Relaxed structures: HfRh3

One point defect at a time was put into HfRh3: Rh vacancy; Hf-on-Rh antisite. The perfect cell has 32 atoms. Its lattice was held, and the atoms relaxed.

A neutral Rh vacancy in HfRh3 (Pm-3m), 32-atom cell, relaxed in r2SCAN:
{"group": "P4/mmm", "cell": {"a": 7.831, "c": 7.831}, "sites": [["Hf", "4j", 0.2462, 0.2462, 0], ["Hf", "4k", 0.2526, 0.2526, 0.5], ["Rh", "1b", 0, 0, 0.5], ["Rh", "1c", 0.5, 0.5, 0], ["Rh", "1d", 0.5, 0.5, 0.5], ["Rh", "2e", 0, 0.5, 0.5], ["Rh", "2f", 0, 0.5, 0], ["Rh", "8s", 0, 0.2478, 0.2524], ["Rh", "8t", 0.2511, 0.5, 0.2478]]}

A neutral Rh vacancy in HfRh3 (Pm-3m), 32-atom cell, relaxed in PBEsol:
{"group": "P4/mmm", "cell": {"a": 7.789, "c": 7.789}, "sites": [["Hf", "4j", 0.2452, 0.2452, 0], ["Hf", "4k", 0.2525, 0.2525, 0.5], ["Rh", "1b", 0, 0, 0.5], ["Rh", "1c", 0.5, 0.5, 0], ["Rh", "1d", 0.5, 0.5, 0.5], ["Rh", "2e", 0, 0.5, 0.5], ["Rh", "2f", 0, 0.5, 0], ["Rh", "8s", 0, 0.2481, 0.2529], ["Rh", "8t", 0.2511, 0.5, 0.2475]]}

A neutral Hf-on-Rh antisite in HfRh3 (Pm-3m), 32-atom cell, relaxed in r2SCAN:
{"group": "P4/mmm", "cell": {"a": 7.831, "c": 7.831}, "sites": [["Hf", "1a", 0, 0, 0], ["Hf", "4j", 0.2668, 0.2668, 0], ["Hf", "4k", 0.248, 0.248, 0.5], ["Rh", "1b", 0, 0, 0.5], ["Rh", "1c", 0.5, 0.5, 0], ["Rh", "1d", 0.5, 0.5, 0.5], ["Rh", "2e", 0, 0.5, 0.5], ["Rh", "2f", 0, 0.5, 0], ["Rh", "8s", 0, 0.2516, 0.2438], ["Rh", "8t", 0.2493, 0.5, 0.2551]]}

A neutral Hf-on-Rh antisite in HfRh3 (Pm-3m), 32-atom cell, relaxed in PBEsol:
{"group": "P4/mmm", "cell": {"a": 7.789, "c": 7.789}, "sites": [["Hf", "1a", 0, 0, 0], ["Hf", "4j", 0.2659, 0.2659, 0], ["Hf", "4k", 0.2481, 0.2481, 0.5], ["Rh", "1b", 0, 0, 0.5], ["Rh", "1c", 0.5, 0.5, 0], ["Rh", "1d", 0.5, 0.5, 0.5], ["Rh", "2e", 0, 0.5, 0.5], ["Rh", "2f", 0, 0.5, 0], ["Rh", "8s", 0, 0.2517, 0.2446], ["Rh", "8t", 0.2493, 0.5, 0.2548]]}
